Computed properties of La2Ga2O2Se3S (Pmc21)

La2Ga2O2Se3S was built from LaGaOS2 (Pbcm) by replacing 75% of the S by Se in an ordered pattern.

The DFT code relaxed the cell in r2SCAN, with the DFT code's soft PAW datasets, plane waves to 500 eV, Gaussian smearing of 0.02 eV. A copy was also relaxed with the hybrid HSE06 and PBEsol.

Computing times, on virtual CPUs of a shared AMD EPYC server
Method | k-points | One run
r2SCAN | 4×2×4 | 1.7 min on 1 CPU
PBEsol | 4×2×4 | 61 s on 1 CPU
HSE12s+SOC | 3×2×3 | 3.8 min on 16 CPUs
HSE06 | 3×2×3 | 2.1 min on 2 CPUs
One run is the wall time to compute the 20-atom cell from scratch, at fixed geometry with those k-points, plus any analysis of its bands, orbitals and charges, which differs between methods. Semilocal runs correct the energies, forces and stresses of HSE12s+SOC and HSE06 for a coarse k-mesh, and a single run's time leaves them out.

The formation energy's elemental references include the S8 molecule. The HSE06 k-mesh is coarse, which can put its gap about 0.05 eV off.

data_La2Ga2O2Se3S
_symmetry_space_group_name_H-M 'Pmc21'
_symmetry_Int_Tables_number 26
_cell_length_a 5.65
_cell_length_b 6
_cell_length_c 11.818
_cell_angle_alpha 90
_cell_angle_beta 90
_cell_angle_gamma 90
loop_
_atom_site_label
_atom_site_fract_x
_atom_site_fract_y
_atom_site_fract_z
O1 0.2491 0.3747 0.2506
Se1 0 0.0996 0.8442
Se2 0.5 0.0984 0.6547
S1 0 0.66 0.0047
Se3 0.5 0.6603 0.49
Ga1 0 0.5097 0.3348
Ga2 0.5 0.514 0.1708
La1 0 0.1618 0.1071
La2 0.5 0.1607 0.3926

At 0 K, r2SCAN finds no imaginary vibration at the zone centre. Its r2SCAN energy of mixing from LaGaOS2 and LaGaOSe2 in the Pbcm structure is +6 meV/atom.

Property | Method and value
Band gap (eV) | r2SCAN gives 2.08, HSE06 gives 2.72, PBEsol gives 1.60
Formation energy (eV/atom) | r2SCAN gives −2.060, HSE06 gives −1.979, PBEsol gives −1.853
Volume per atom (Å³) | r2SCAN gives 20.03, HSE06 gives 19.90, PBEsol gives 19.35
Mean static permittivity | r2SCAN gives 21.7, PBEsol gives 22.4

In r2SCAN the gap is direct; the valence edge is mainly Se p and S p; the conduction edge is mainly La d and La f.